Crystal record: NbPt6Zn (P4/mmm)

NbPt6Zn was modelled from WPt6Zn (P4/mmm) by replacing W by Nb.

We optimised the atoms and lattice with plane-wave r2SCAN in VASP, keeping the symmetry. For comparison we relaxed it with PBEsol (Quantum ESPRESSO) and the machine-learned potential SevenNet-0.

Computing times, on virtual CPUs of a shared Intel Xeon server
Method | k-points | One run
r2SCAN (VASP) | 9×9×5 | not given
r2SCAN (GPAW) | 9×9×5 | 3.2 min on 8 CPUs
PBEsol (Quantum ESPRESSO) | 9×9×5 | not given
rMGGAC (VASP) | 9×9×5 | not given
SCAN (VASP) | 9×9×5 | not given
SevenNet-0 | n/a | under 1 s on 1 CPU
PBEsol+DMFT (w2dynamics) | 10×10×6 | not given
One run is the wall time to compute the 8-atom cell from scratch, at fixed geometry with those k-points, plus any analysis of its bands, orbitals and charges, which differs between methods. DMFT's k-points and times are for primitive cells, which can have fewer atoms, and one run covers its bands and all the iterations of its loop.

The density of states is a broadened average over interpolated bands, and can be 20% or more from the value at the Fermi level itself.

The crystal is tetragonal (P4/mmm). Its primitive cell in extended XYZ format, in Å:
8
Lattice="3.9548 0 0 0 3.9548 0 0 0 7.793" pbc="T T T"
Zn 0 0 3.896
Nb 0 0 0
Pt 1.977 1.977 0
Pt 1.977 1.977 3.896
Pt 0 1.977 1.934
Pt 0 1.977 5.859
Pt 1.977 0 1.934
Pt 1.977 0 5.859

Method | Formation energy (eV/atom) | Volume per atom (Å³) | Bulk modulus (GPa) | Density of states at E_F (states/eV per atom)
r2SCAN | −0.611 | 15.24 | n/a | 0.49
PBEsol | −0.576 | 14.92 | n/a | 0.51
SevenNet-0 | −0.518 | 15.72 | 220 | n/a

It has no band gap in r2SCAN, and the states at the Fermi level are mainly Pt d. Dynamical mean-field theory (PBEsol+DMFT in w2dynamics; U = 3 eV and J = 0.48 eV on Nb d) describes the paramagnet at 600 K. Such results depend on U and J. The paramagnet is a Fermi liquid. It has a mass enhancement of 1.0 and no large unscreened d moment.

At 0 K, SevenNet-0 finds no imaginary vibration in a supercell of 32 atoms.